Relaxed structures: Cu4MgPb

In Cu4MgPb at 10 GPa, every Pb atom was replaced by Si, Ga or Sn. Each began in the structure of Cu4MgPb, and the atoms and the lattice relaxed at 10 GPa within its symmetry.

Cu4MgPb (P-6m2), at 10 GPa, relaxed in PBE (VASP):
{"group": "P-6m2", "cell": {"a": 4.365, "c": 5.232}, "sites": [["Cu", "1a", 0, 0, 0], ["Cu", "1d", "1/3", "2/3", 0.5], ["Cu", "2i", "2/3", "1/3", 0.2346], ["Mg", "1c", "1/3", "2/3", 0], ["Pb", "1b", 0, 0, 0.5]]}

Cu4MgPb (P-6m2), at 10 GPa, relaxed in r2SCAN (VASP):
{"group": "P-6m2", "cell": {"a": 4.321, "c": 5.188}, "sites": [["Cu", "1a", 0, 0, 0], ["Cu", "1d", "1/3", "2/3", 0.5], ["Cu", "2i", "2/3", "1/3", 0.2347], ["Mg", "1c", "1/3", "2/3", 0], ["Pb", "1b", 0, 0, 0.5]]}

Cu4MgSi (P-6m2), at 10 GPa, relaxed in PBEsol (GPAW):
{"group": "P-6m2", "cell": {"a": 4.059, "c": 4.94}, "sites": [["Cu", "1a", 0, 0, 0], ["Cu", "1d", "1/3", "2/3", 0.5], ["Cu", "2i", "2/3", "1/3", 0.2537], ["Mg", "1c", "1/3", "2/3", 0], ["Si", "1b", 0, 0, 0.5]]}

Cu4MgSi (P-6m2), at 10 GPa, relaxed in PBE (VASP):
{"group": "P-6m2", "cell": {"a": 4.101, "c": 4.997}, "sites": [["Cu", "1a", 0, 0, 0], ["Cu", "1d", "1/3", "2/3", 0.5], ["Cu", "2i", "2/3", "1/3", 0.2536], ["Mg", "1c", "1/3", "2/3", 0], ["Si", "1b", 0, 0, 0.5]]}

Cu4MgSi (P-6m2), at 10 GPa, relaxed in r2SCAN (VASP):
{"group": "P-6m2", "cell": {"a": 4.057, "c": 4.942}, "sites": [["Cu", "1a", 0, 0, 0], ["Cu", "1d", "1/3", "2/3", 0.5], ["Cu", "2i", "2/3", "1/3", 0.254], ["Mg", "1c", "1/3", "2/3", 0], ["Si", "1b", 0, 0, 0.5]]}

Cu4MgGa (P-6m2), at 10 GPa, relaxed in PBEsol (GPAW):
{"group": "P-6m2", "cell": {"a": 4.099, "c": 4.992}, "sites": [["Cu", "1a", 0, 0, 0], ["Cu", "1d", "1/3", "2/3", 0.5], ["Cu", "2i", "2/3", "1/3", 0.2519], ["Ga", "1b", 0, 0, 0.5], ["Mg", "1c", "1/3", "2/3", 0]]}

Cu4MgGa (P-6m2), at 10 GPa, relaxed in PBE (VASP):
{"group": "P-6m2", "cell": {"a": 4.145, "c": 5.052}, "sites": [["Cu", "1a", 0, 0, 0], ["Cu", "1d", "1/3", "2/3", 0.5], ["Cu", "2i", "2/3", "1/3", 0.2516], ["Ga", "1b", 0, 0, 0.5], ["Mg", "1c", "1/3", "2/3", 0]]}

Cu4MgGa (P-6m2), at 10 GPa, relaxed in r2SCAN (VASP):
{"group": "P-6m2", "cell": {"a": 4.097, "c": 4.993}, "sites": [["Cu", "1a", 0, 0, 0], ["Cu", "1d", "1/3", "2/3", 0.5], ["Cu", "2i", "2/3", "1/3", 0.2523], ["Ga", "1b", 0, 0, 0.5], ["Mg", "1c", "1/3", "2/3", 0]]}

Cu4MgSn (P-6m2), at 10 GPa, relaxed in PBEsol (GPAW):
{"group": "P-6m2", "cell": {"a": 4.245, "c": 5.089}, "sites": [["Cu", "1a", 0, 0, 0], ["Cu", "1d", "1/3", "2/3", 0.5], ["Cu", "2i", "2/3", "1/3", 0.2433], ["Mg", "1c", "1/3", "2/3", 0], ["Sn", "1b", 0, 0, 0.5]]}

Cu4MgSn (P-6m2), at 10 GPa, relaxed in PBE (VASP):
{"group": "P-6m2", "cell": {"a": 4.298, "c": 5.158}, "sites": [["Cu", "1a", 0, 0, 0], ["Cu", "1d", "1/3", "2/3", 0.5], ["Cu", "2i", "2/3", "1/3", 0.2421], ["Mg", "1c", "1/3", "2/3", 0], ["Sn", "1b", 0, 0, 0.5]]}

Cu4MgSn (P-6m2), at 10 GPa, relaxed in r2SCAN (VASP):
{"group": "P-6m2", "cell": {"a": 4.255, "c": 5.108}, "sites": [["Cu", "1a", 0, 0, 0], ["Cu", "1d", "1/3", "2/3", 0.5], ["Cu", "2i", "2/3", "1/3", 0.2426], ["Mg", "1c", "1/3", "2/3", 0], ["Sn", "1b", 0, 0, 0.5]]}
